Relaxed structures: La2IrSn8

In La2IrSn8, one Sn atom in 24 (site 2 of 3) was replaced by Al, Ga or Bi. All runs used one cell of 33 atoms, in which the atoms and the lattice relaxed.

La2IrSn8 (Cmmm), relaxed in r2SCAN:
{"group": "Cmmm", "cell": {"a": 6.743, "b": 6.744, "c": 12.478}, "sites": [["Ir", "2a", 0, 0, 0], ["La", "4k", 0, 0, 0.3123], ["Sn", "4f", 0.25, 0.25, 0.5], ["Sn", "4l", 0, 0.5, 0.3013], ["Sn", "8m", 0.25, 0.25, 0.1198]]}

La2IrSn8 (Cmmm), relaxed in PBEsol:
{"group": "Cmmm", "cell": {"a": 6.667, "b": 6.673, "c": 12.33}, "sites": [["Ir", "2a", 0, 0, 0], ["La", "4k", 0, 0, 0.3116], ["Sn", "4f", 0.25, 0.25, 0.5], ["Sn", "4l", 0, 0.5, 0.3058], ["Sn", "8m", 0.25, 0.25, 0.1214]]}

La2IrSn8 (Cmmm), relaxed in HSE06:
{"group": "Cmmm", "cell": {"a": 6.715, "b": 6.721, "c": 12.436}, "sites": [["Ir", "2a", 0, 0, 0], ["La", "4k", 0, 0, 0.3123], ["Sn", "4f", 0.25, 0.25, 0.5], ["Sn", "4l", 0, 0.5, 0.3018], ["Sn", "8m", 0.25, 0.25, 0.1198]]}

Al substituting for Sn (site 2 of 3) in La2IrSn8 (Cmmm), 1 in 24, relaxed in r2SCAN:
{"group": "Cmm2", "cell": {"a": 6.721, "b": 20.166, "c": 12.449}, "sites": [["Al", "2b", 0, 0.5, 0.2999], ["Ir", "2a", 0, 0, 0.0041], ["Ir", "4e", 0, 0.3337, 0.0025], ["La", "2a", 0, 0, 0.3115], ["La", "2a", 0, 0, 0.6876], ["La", "4e", 0, 0.3339, 0.6884], ["La", "4e", 0, 0.334, 0.3113], ["Sn", "2b", 0, 0.5, 0.6987], ["Sn", "4c", 0.25, 0.25, 0.1206], ["Sn", "4c", 0.25, 0.25, 0.4991], ["Sn", "4c", 0.25, 0.25, 0.8806], ["Sn", "4e", 0, 0.1666, 0.6918], ["Sn", "4e", 0, 0.1671, 0.2997], ["Sn", "8f", 0.2418, 0.4195, 0.1232], ["Sn", "8f", 0.2433, 0.419, 0.497], ["Sn", "8f", 0.2468, 0.0841, 0.8823]]}

Al substituting for Sn (site 2 of 3) in La2IrSn8 (Cmmm), 1 in 24, relaxed in PBEsol:
{"group": "Cmm2", "cell": {"a": 6.648, "b": 19.958, "c": 12.3}, "sites": [["Al", "2b", 0, 0.5, 0.3075], ["Ir", "2a", 0, 0, 0.0032], ["Ir", "4e", 0, 0.3336, 0.0018], ["La", "2a", 0, 0, 0.3107], ["La", "2a", 0, 0, 0.6879], ["La", "4e", 0, 0.3338, 0.6885], ["La", "4e", 0, 0.334, 0.3105], ["Sn", "2b", 0, 0.5, 0.6946], ["Sn", "4c", 0.25, 0.25, 0.1218], ["Sn", "4c", 0.25, 0.25, 0.499], ["Sn", "4c", 0.25, 0.25, 0.8787], ["Sn", "4e", 0, 0.1665, 0.6899], ["Sn", "4e", 0, 0.167, 0.3049], ["Sn", "8f", 0.243, 0.4191, 0.1243], ["Sn", "8f", 0.2447, 0.4187, 0.4969], ["Sn", "8f", 0.2479, 0.0838, 0.8802]]}

Al substituting for Sn (site 2 of 3) in La2IrSn8 (Cmmm), 1 in 24, relaxed in HSE06:
{"group": "Cmm2", "cell": {"a": 6.694, "b": 20.094, "c": 12.413}, "sites": [["Al", "2b", 0, 0.5, 0.303], ["Ir", "2a", 0, 0, 0.0035], ["Ir", "4e", 0, 0.3335, 0.0024], ["La", "2a", 0, 0, 0.3112], ["La", "2a", 0, 0, 0.6876], ["La", "4e", 0, 0.3338, 0.6883], ["La", "4e", 0, 0.3344, 0.3111], ["Sn", "2b", 0, 0.5, 0.6979], ["Sn", "4c", 0.25, 0.25, 0.1207], ["Sn", "4c", 0.25, 0.25, 0.4987], ["Sn", "4c", 0.25, 0.25, 0.8806], ["Sn", "4e", 0, 0.1666, 0.6917], ["Sn", "4e", 0, 0.1673, 0.3008], ["Sn", "8f", 0.2427, 0.4192, 0.1228], ["Sn", "8f", 0.2443, 0.4188, 0.4972], ["Sn", "8f", 0.2476, 0.084, 0.882]]}

Ga substituting for Sn (site 2 of 3) in La2IrSn8 (Cmmm), 1 in 24, relaxed in r2SCAN:
{"group": "Cmm2", "cell": {"a": 6.713, "b": 20.144, "c": 12.485}, "sites": [["Ga", "2b", 0, 0.5, 0.3126], ["Ir", "2a", 0, 0, 0.9995], ["Ir", "4e", 0, 0.3329, 0.0008], ["La", "2a", 0, 0, 0.311], ["La", "2a", 0, 0, 0.6884], ["La", "4e", 0, 0.3334, 0.6873], ["La", "4e", 0, 0.3358, 0.3108], ["Sn", "2b", 0, 0.5, 0.7005], ["Sn", "4c", 0.25, 0.25, 0.1204], ["Sn", "4c", 0.25, 0.25, 0.4976], ["Sn", "4c", 0.25, 0.25, 0.8802], ["Sn", "4e", 0, 0.1667, 0.6943], ["Sn", "4e", 0, 0.1676, 0.3011], ["Sn", "8f", 0.2419, 0.4198, 0.1211], ["Sn", "8f", 0.2468, 0.4183, 0.4987], ["Sn", "8f", 0.2472, 0.0846, 0.8811]]}

Ga substituting for Sn (site 2 of 3) in La2IrSn8 (Cmmm), 1 in 24, relaxed in PBEsol:
{"group": "Cmm2", "cell": {"a": 6.642, "b": 19.934, "c": 12.327}, "sites": [["Ga", "2b", 0, 0.5, 0.3112], ["Ir", "2a", 0, 0, 0.0002], ["Ir", "4e", 0, 0.3331, 0.001], ["La", "2a", 0, 0, 0.3108], ["La", "2a", 0, 0, 0.689], ["La", "4e", 0, 0.3334, 0.6883], ["La", "4e", 0, 0.3353, 0.3106], ["Sn", "2b", 0, 0.5, 0.6954], ["Sn", "4c", 0.25, 0.25, 0.1221], ["Sn", "4c", 0.25, 0.25, 0.4983], ["Sn", "4c", 0.25, 0.25, 0.8787], ["Sn", "4e", 0, 0.1665, 0.6901], ["Sn", "4e", 0, 0.1673, 0.3054], ["Sn", "8f", 0.2436, 0.4192, 0.123], ["Sn", "8f", 0.2468, 0.4183, 0.4985], ["Sn", "8f", 0.2481, 0.0842, 0.8796]]}

Ga substituting for Sn (site 2 of 3) in La2IrSn8 (Cmmm), 1 in 24, relaxed in HSE06:
{"group": "Cmm2", "cell": {"a": 6.688, "b": 20.079, "c": 12.444}, "sites": [["Ga", "2b", 0, 0.5, 0.312], ["Ir", "2a", 0, 0, 0.9992], ["Ir", "4e", 0, 0.333, 0.0007], ["La", "2a", 0, 0, 0.3108], ["La", "2a", 0, 0, 0.6884], ["La", "4e", 0, 0.3334, 0.6875], ["La", "4e", 0, 0.3357, 0.3108], ["Sn", "2b", 0, 0.5, 0.6992], ["Sn", "4c", 0.25, 0.25, 0.1205], ["Sn", "4c", 0.25, 0.25, 0.4978], ["Sn", "4c", 0.25, 0.25, 0.8802], ["Sn", "4e", 0, 0.1666, 0.6943], ["Sn", "4e", 0, 0.1677, 0.3021], ["Sn", "8f", 0.2432, 0.4194, 0.121], ["Sn", "8f", 0.2475, 0.4181, 0.4988], ["Sn", "8f", 0.248, 0.0844, 0.8809]]}

Bi substituting for Sn (site 2 of 3) in La2IrSn8 (Cmmm), 1 in 24, relaxed in r2SCAN:
{"group": "Cmm2", "cell": {"a": 6.754, "b": 20.282, "c": 12.506}, "sites": [["Bi", "2b", 0, 0.5, 0.3016], ["Ir", "2a", 0, 0, 0.9968], ["Ir", "4e", 0, 0.3329, 0.9985], ["La", "2a", 0, 0, 0.3122], ["La", "2a", 0, 0, 0.6868], ["La", "4e", 0, 0.3319, 0.3127], ["La", "4e", 0, 0.3325, 0.6867], ["Sn", "2b", 0, 0.5, 0.7009], ["Sn", "4c", 0.25, 0.25, 0.1189], ["Sn", "4c", 0.25, 0.25, 0.5006], ["Sn", "4c", 0.25, 0.25, 0.8798], ["Sn", "4e", 0, 0.1661, 0.3051], ["Sn", "4e", 0, 0.1665, 0.7036], ["Sn", "8f", 0.2443, 0.0854, 0.1171], ["Sn", "8f", 0.2467, 0.0848, 0.5016], ["Sn", "8f", 0.248, 0.4171, 0.8788]]}

Bi substituting for Sn (site 2 of 3) in La2IrSn8 (Cmmm), 1 in 24, relaxed in PBEsol:
{"group": "Cmm2", "cell": {"a": 6.682, "b": 20.071, "c": 12.349}, "sites": [["Bi", "2b", 0, 0.5, 0.3053], ["Ir", "2a", 0, 0, 0.9973], ["Ir", "4e", 0, 0.333, 0.9988], ["La", "2a", 0, 0, 0.3119], ["La", "2a", 0, 0, 0.688], ["La", "4e", 0, 0.3319, 0.3122], ["La", "4e", 0, 0.3326, 0.6881], ["Sn", "2b", 0, 0.5, 0.695], ["Sn", "4c", 0.25, 0.25, 0.1207], ["Sn", "4c", 0.25, 0.25, 0.5009], ["Sn", "4c", 0.25, 0.25, 0.8784], ["Sn", "4e", 0, 0.1661, 0.3079], ["Sn", "4e", 0, 0.1666, 0.6974], ["Sn", "8f", 0.2454, 0.085, 0.1192], ["Sn", "8f", 0.2474, 0.0846, 0.5019], ["Sn", "8f", 0.2486, 0.4169, 0.8774]]}

Bi substituting for Sn (site 2 of 3) in La2IrSn8 (Cmmm), 1 in 24, relaxed in HSE06:
{"group": "Cmm2", "cell": {"a": 6.728, "b": 20.211, "c": 12.459}, "sites": [["Bi", "2b", 0, 0.5, 0.302], ["Ir", "2a", 0, 0, 0.9972], ["Ir", "4e", 0, 0.3329, 0.9986], ["La", "2a", 0, 0, 0.3123], ["La", "2a", 0, 0, 0.6868], ["La", "4e", 0, 0.3315, 0.3128], ["La", "4e", 0, 0.3324, 0.6869], ["Sn", "2b", 0, 0.5, 0.7], ["Sn", "4c", 0.25, 0.25, 0.1188], ["Sn", "4c", 0.25, 0.25, 0.5008], ["Sn", "4c", 0.25, 0.25, 0.8797], ["Sn", "4e", 0, 0.1659, 0.305], ["Sn", "4e", 0, 0.1665, 0.7025], ["Sn", "8f", 0.2454, 0.0851, 0.1174], ["Sn", "8f", 0.2474, 0.0848, 0.5015], ["Sn", "8f", 0.2485, 0.417, 0.8789]]}
